Computed properties of Sr4Bi2S (I4/mmm)

Sr4Bi2S was built from Sr4Bi2O (I4mm) by replacing O by S.

How was it computed?
The geometry is from PBEsol (our DFT code, 420 eV cutoff) under symmetry constraints. Values from the hybrid HSE06 (our DFT code) and the machine-learned potential MACE-MPA-0 follow a separate relaxation.

Computing times, on virtual CPUs of a shared AMD EPYC server
Method | k-points | One run
PBEsol (our DFT code) | 5×5×5 | 30 s on 1 CPU
r2SCAN (our DFT code) | 5×5×5 | 22 s on 1 CPU
TM (VASP) | 5×5×5 | not given
r2SCAN0 (our DFT code) | 3×3×3 | 59 s on 2 CPUs
HSE06 (our DFT code) | 3×3×3 | 63 s on 1 CPU
MACE-MPA-0 | n/a | under 1 s on 1 CPU
One run is the wall time to compute the 7-atom cell from scratch, at fixed geometry with those k-points, plus any analysis of its bands, orbitals and charges, which differs between methods. Semilocal runs correct the energies, forces and stresses of r2SCAN0 (our DFT code) and HSE06 (our DFT code) for a coarse k-mesh, and a single run's time leaves them out.

A machine-learned potential finds that this structure, once disturbed, distorts and gains at least 18 meV per atom. Spin-orbit coupling is left out of the properties listed below, though the crystal holds Bi. The formation energy's elemental references include the S8 molecule. The HSE06 k-mesh is coarse, which can put its gap about 0.05 eV off.

Where are the atoms?
{"space_group": "I4/mmm (No. 139)", "abc_angstrom": [5.445, 5.445, 17.333], "angles": [90, 90, 90], "sites": [["S", "2b", 0, 0, 0.5], ["Sr", "4e", 0, 0, 0.3246], ["Sr", "4c", 0, 0.5, 0], ["Bi", "4e", 0, 0, 0.1336]]}

What does the calculation predict?
Property | PBEsol | HSE06 | MACE-MPA-0
Band gap (eV) | 0.34 | 0.85 | n/a
Formation energy (eV/atom) | −1.229 | −1.349 | −1.180
Volume per atom (Å³) | 36.71 | 37.88 | 38.53
Bulk modulus (GPa) | 34 | n/a | 26
Harmonic-mean electron mass (m_e) | n/a | 0.088 | n/a

In PBEsol the gap is direct; the valence edge is mainly Bi p; the conduction edge is mainly Sr s and Bi s. r2SCAN0 typically makes a semiconductor's gap 0.7 eV too wide. The hybrid r2SCAN0 in our DFT code disagrees on the band gap, giving 1.76 eV.

What is known of its stability?
At 0 K, PBEsol finds no imaginary vibration at the zone centre, though r2SCAN in our DFT code finds a vibration that is very soft or unstable.